Monoclinic MgHgW2O8 from first principles

This crystal was built from MgZnW2O8 (P2; itself made from ZnWO4 by substitution) by replacing Zn by Hg.

VASP relaxed the cell in PBEsol, with PBE PAW potentials (O, Mg, W_sv, Hg), a 520 eV cutoff, Gaussian smearing of 0.1 eV. That geometry also served for the hybrid HSE06@PBE (GPAW). A copy was also relaxed with the machine-learned potential CHGNet 0.3.0.

Computing times, on virtual CPUs of a shared server
Method | k-points | One run
PBEsol (VASP) | 7×6×6 | not given
HSE06@PBE (GPAW) | 4×3×4 | 5.6 min on 8 CPUs
CHGNet 0.3.0 | n/a | under 1 s on 1 CPU
One run is the wall time to compute the 12-atom cell from scratch, at fixed geometry with those k-points, plus any analysis of its bands, orbitals and charges, which differs between methods.

The HSE06@PBE k-mesh misses a band edge, which was reached by a step of 0.14 eV along the PBEsol bands. Spin-orbit coupling is left out of the properties listed below, though the crystal holds Hg and W.

Property | Method and value
Band gap (eV) | PBEsol gives 2.37, HSE06@PBE gives 4.09
Formation energy (eV/atom) | PBEsol gives −2.027
Volume per atom (Å³) | PBEsol gives 12.05, CHGNet 0.3.0 gives 12.77
Harmonic-mean hole mass (m_e) | PBEsol gives 2.00

In PBEsol the gap is indirect; the valence edge is mainly O p and Hg d; the conduction edge is mainly W d and Hg s.

At 0 K, CHGNet 0.3.0 finds almost no stiffness against one strain.

The crystal is monoclinic (P2). Its primitive cell in fractional coordinates:
a, b, c = 4.907, 5.833, 5.052 Å; α, β, γ = 90°, 91.35°, 90°
O 0.7848 0.1059 0.8064
O 0.2152 0.1059 0.1936
O 0.1943 0.9044 0.6914
O 0.8057 0.9044 0.3086
O 0.7499 0.3619 0.3397
O 0.2501 0.3619 0.6603
O 0.2498 0.6207 0.1172
O 0.7502 0.6207 0.8828
Mg 0.5 0.3225 0
Hg 0.5 0.686 0.5
W 0 0.1792 0.5
W 0 0.8266 0